Tetragonal SrAl2HfO6 from first principles

The starting structure is that of LaAlO3 (I4/mcm), with La replaced by equal parts of Sr and Hf in one ordered arrangement.

How was it computed?
VASP relaxed the cell in PBEsol, with PBE PAW potentials (O, Al, Sr_sv, Hf_pv), a 520 eV cutoff, Gaussian smearing of 0.02 eV. That geometry also served for the hybrid HSE06@PBE (GPAW). A copy was also relaxed with the machine-learned potential MACE-MPA-0.

Computing times, on virtual CPUs of a shared server
Method | k-points | One run
PBEsol (VASP) | 7×7×7 | not given
r2SCAN (VASP) | 7×7×7 | not given
HSE06@PBE (GPAW) | 4×4×4 | 4.1 min on 4 CPUs
MACE-MPA-0 | n/a | under 1 s on 1 CPU
One run is the wall time to compute the 10-atom cell from scratch, at fixed geometry with those k-points, plus any analysis of its bands, orbitals and charges, which differs between methods.

A machine-learned potential finds that this structure, once disturbed, distorts and gains at least 67 meV per atom.

What does the calculation predict?
Property | Method and value
Band gap (eV) | PBEsol gives 3.21, HSE06@PBE gives 5.06
Formation energy (eV/atom) | PBEsol gives −3.150, MACE-MPA-0 gives −3.162
Volume per atom (Å³) | PBEsol gives 10.06, MACE-MPA-0 gives 10.41
Harmonic-mean electron mass (m_e) | PBEsol gives 1.157
Harmonic-mean hole mass (m_e) | PBEsol gives 0.96

In PBEsol the gap is direct; the valence edge is mainly O p.

What is known of its stability?
At 0 K, MACE-MPA-0 finds it unstable, with imaginary vibration at the zone centre (down to 222i cm⁻¹).

Where are the atoms?
data_SrAl2HfO6
_symmetry_space_group_name_H-M 'I-42m'
_symmetry_Int_Tables_number 121
_cell_length_a 5.186
_cell_length_b 5.186
_cell_length_c 7.478
_cell_angle_alpha 90
_cell_angle_beta 90
_cell_angle_gamma 90
loop_
_atom_site_label
_atom_site_fract_x
_atom_site_fract_y
_atom_site_fract_z
O1 0.3178 0.3178 0.2839
O2 0 0.5 0
Al1 0 0.5 0.25
Sr1 0 0 0.5
Hf1 0 0 0

Hf has 4 O at 2.10 Å.